Relaxed structures: Ti2ZnSn

Films of Ti2ZnSn with (110) faces were cut to different thicknesses. Each has the bulk's composition, and bare surfaces. Indices refer to the conventional cell of the ordered crystal (Pmmm). On the tetragonal axes of the simpler crystal in which Zn and Sn aren't told apart, (110) is of the type {101}. The in-plane lattice was held at the bulk's, and all atoms relaxed.

The (110) surface of Ti2ZnSn (Pmmm), 4.7 Å film, relaxed in PBEsol:
8
Lattice="5.6879 0 0 0 4.9687 0 0 0 15.3658" pbc="T T F"
Sn 2.844 3.621 5.926
Zn 0 3.622 6.36
Ti 1.494 1.137 6.805
Ti 4.194 1.137 6.805
Ti 1.494 3.617 8.56
Ti 4.194 3.617 8.56
Zn 0 1.132 9.006
Sn 2.844 1.133 9.44

The (110) surface of Ti2ZnSn (Pmmm), 7.1 Å film, relaxed in PBEsol:
12
Lattice="5.6879 0 0 0 4.9687 0 0 0 17.7315" pbc="T T F"
Sn 2.844 3.121 6.166
Ti 1.373 0.602 6.646
Ti 4.314 0.602 6.646
Zn 0 3.064 6.63
Zn 0 1.513 8.866
Sn 2.844 1.513 8.866
Ti 1.381 3.998 8.866
Ti 4.307 3.998 8.866
Ti 1.373 2.424 11.086
Ti 4.314 2.424 11.086
Zn 0 4.931 11.101
Sn 2.844 4.874 11.566

The (110) surface of Ti2ZnSn (Pmmm), 9.5 Å film, relaxed in PBEsol:
16
Lattice="5.6879 0 0 0 4.9687 0 0 0 20.0973" pbc="T T F"
Sn 2.844 3.153 6.098
Zn 0 3.054 6.634
Ti 1.4 0.618 6.653
Ti 4.288 0.618 6.653
Zn 0 1.451 8.92
Sn 2.844 1.507 8.865
Ti 1.368 3.935 8.864
Ti 4.32 3.935 8.864
Ti 1.368 2.333 11.233
Ti 4.32 2.333 11.233
Zn 0 4.816 11.177
Sn 2.844 4.76 11.233
Ti 1.4 0.68 13.444
Ti 4.288 0.68 13.444
Zn 0 3.213 13.464
Sn 2.844 3.114 13.999

The (110) surface of Ti2ZnSn (Pmmm), 11.8 Å film, relaxed in PBEsol:
20
Lattice="5.6879 0 0 0 4.9687 0 0 0 22.463" pbc="T T F"
Sn 2.844 3.15 6.091
Zn 0 3.051 6.632
Ti 1.4 0.616 6.654
Ti 4.288 0.616 6.654
Zn 0 1.432 8.921
Sn 2.844 1.51 8.852
Ti 1.361 3.926 8.874
Ti 4.327 3.926 8.874
Ti 1.351 2.27 11.232
Ti 4.337 2.27 11.232
Zn 0 4.754 11.232
Sn 2.844 4.754 11.232
Zn 0 3.108 13.542
Ti 1.361 0.613 13.589
Ti 4.327 0.613 13.589
Sn 2.844 3.029 13.611
Zn 0 1.489 15.831
Ti 1.4 3.923 15.809
Ti 4.288 3.923 15.809
Sn 2.844 1.39 16.372
